Relaxed structures: MnCl2

A uniaxial stress strained MnCl2 along [100]. Positive strain is tensile. The atoms and the rest of the lattice relaxed, so that the only stress is the imposed one.

MnCl2 (C2/m), spin-polarized, relaxed in rev-vdW-DF2 (VASP):
{"group": "C2/m", "cell": {"a": 6.307, "b": 3.648, "c": 5.774, "beta": 90.18}, "sites": [["Cl", "4i", 0.1662, 0.5, 0.2415], ["Mn", "2a", 0, 0, 0]]}

MnCl2 (C2/m), -1% uniaxial strain along [100], spin-polarized, relaxed in rev-vdW-DF2 (VASP):
{"group": "C2/m", "cell": {"a": 6.244, "b": 3.658, "c": 5.79, "beta": 90.44}, "sites": [["Cl", "4i", 0.1667, 0.5, 0.242], ["Mn", "2a", 0, 0, 0]]}

MnCl2 (C2/m), +1% uniaxial strain along [100], spin-polarized, relaxed in rev-vdW-DF2 (VASP):
{"group": "C2/m", "cell": {"a": 6.37, "b": 3.638, "c": 5.757, "beta": 90.02}, "sites": [["Cl", "4i", 0.1657, 0.5, 0.7589], ["Mn", "2a", 0, 0, 0]]}

MnCl2 (C2/m), +2% uniaxial strain along [100], spin-polarized, relaxed in rev-vdW-DF2 (VASP):
{"group": "C2/m", "cell": {"a": 6.433, "b": 3.629, "c": 5.739, "beta": 90.2}, "sites": [["Cl", "4i", 0.1653, 0.5, 0.7593], ["Mn", "2a", 0, 0, 0]]}

MnCl2 (C2/m), +2% uniaxial strain along [100], other dimensions held, spin-polarized, relaxed in rev-vdW-DF2 (VASP):
{"group": "C2/m", "cell": {"a": 6.433, "b": 3.648, "c": 5.774, "beta": 90.18}, "sites": [["Cl", "4i", 0.1664, 0.5, 0.2389], ["Mn", "2a", 0, 0, 0]]}
